Tetragonal CaFePtSi2 from first principles

This crystal was built from CaRuPtSi2 (I-4m2) by replacing Ru by Fe.

How was it computed?
The geometry is from r2SCAN (VASP, 450 eV cutoff) under symmetry constraints. Values from PBEsol (VASP), the machine-learned potential SevenNet-l3i5 and LDA (GPAW) follow a separate relaxation.

Computing times, on virtual CPUs of a shared Intel Xeon server
Method | k-points | One run
r2SCAN (VASP) | 10×10×10 | not given
PBEsol (VASP) | 10×10×10 | not given
LDA (GPAW) | 10×10×10 | 4.7 min on 2 CPUs
SevenNet-l3i5 | n/a | under 1 s on 1 CPU
PBEsol+DMFT (w2dynamics) | 12×12×12 | not given
One run is the wall time to compute the 5-atom cell from scratch, at fixed geometry with those k-points, plus any analysis of its bands, orbitals and charges, which differs between methods. DMFT's k-points and times are for primitive cells, which can have fewer atoms, and one run covers its bands and all the iterations of its loop.

The properties listed below are for a state with no moment on Fe. Optical values are for the mean permittivity over polarisations, from direct transitions, broadened by 0.1 eV or more, and lack excitons, local fields and phonons. They have a k-mesh of their own (18×18×18), which can leave them a few per cent off. Free electrons have Gaussian fillings of 0.2 eV here, and an assumed damping of 0.1 eV. In tests on known metals, the reflectance of orange or red light was typically 5 points off, but up to 30 in coloured ones such as copper and gold. In tests on known crystals, the index and extinction at 193 nm were typically 0.1 off, and at times 0.6. The density of states is a broadened average over interpolated bands, and can be 20% or more from the value at the Fermi level itself.

Where are the atoms?
The crystal is tetragonal (I-4m2). Its primitive cell in extended XYZ format, in Å:
5
Lattice="-4.0145 0 0 0 4.0145 0 2.0073 -2.0073 -4.9922" pbc="T T T"
Si -2.007 2.007 -1.259
Si 0 0 -3.733
Ca 0 0 0
Fe 0 2.007 -2.496
Pt -2.007 0 -2.496

What does the calculation predict?
Property | r2SCAN | PBEsol | SevenNet-l3i5 | LDA
Formation energy (eV/atom) | −0.676 | −0.778 | −0.708 | −0.808
Volume per atom (Å³) | 16.09 | 15.81 | 16.40 | 15.46
Reflectance at 589 nm (%) | 48.4 | 45.6 | n/a | n/a
Refractive index at 589 nm | 2.71 | 2.73 | n/a | n/a
Extinction coefficient at 193 nm | 1.87 | 1.87 | n/a | n/a
Bulk modulus (GPa) | n/a | n/a | 114 | n/a
Density of states at E_F (states/eV per atom) | 0.37 | 0.43 | n/a | 0.43

It has no band gap in r2SCAN, and the states at the Fermi level are mainly Fe d. Dynamical mean-field theory (PBEsol+DMFT in w2dynamics; U = 6.6 eV and J = 0.82 eV on Fe d) describes the paramagnet at 600 K. Such results depend on U and J. The paramagnet is a Fermi liquid. It has a mass enhancement of 1.3 and no large unscreened d moment.

What is known of its stability?
At 0 K, SevenNet-l3i5 finds no imaginary vibration in a supercell of 40 atoms.